Relaxed structures: As2O3

In As2O3, a fraction x of the O atoms was replaced by S. Every composition used one cell of 5 atoms with 3 of these sites, and the atoms and the lattice relaxed.

As2O3 (C2), relaxed in rev-vdW-DF2 (VASP):
{"group": "C2", "cell": {"a": 8.488, "b": 4.512, "c": 5.25, "beta": 121.8}, "sites": [["As", "4c", 0.2183, 0.7905, 0.6873], ["O", "2b", 0, 0.5856, 0.5], ["O", "4c", 0.15, 0.9907, 0.3375]]}

As2SO2 (C2), unstable to distortion according to a learned potential, relaxed in r2SCAN+D3(BJ) (GPAW):
{"group": "C2", "cell": {"a": 10.085, "b": 4.335, "c": 4.93, "beta": 117.35}, "sites": [["As", "4c", 0.21, 0.2319, 0.1816], ["O", "4c", 0.1785, 0.4069, 0.8214], ["S", "2a", 0, 0.9388, 0]]}

As2S2O (C2), unstable to distortion according to a learned potential, relaxed in r2SCAN+D3(BJ) (GPAW) (doubtful: it relaxed to a cell whose proportions differ from the given one's by over 8%):
{"group": "C2", "cell": {"a": 9.632, "b": 4.823, "c": 5.663, "beta": 108.06}, "sites": [["As", "4c", 0.1646, 0.2266, 0.1418], ["O", "2a", 0, 0.0218, 0], ["S", "4c", 0.1771, 0.3707, 0.7644]]}

As2S3 (C2), relaxed in rev-vdW-DF2 (VASP) (doubtful):
{"group": "C2", "cell": {"a": 11.351, "b": 4.255, "c": 5.396, "beta": 112.87}, "sites": [["As", "4c", 0.1706, 0.8474, 0.6473], ["S", "2b", 0, 0.4993, 0.5], ["S", "4c", 0.1672, 0.9769, 0.2224]]}
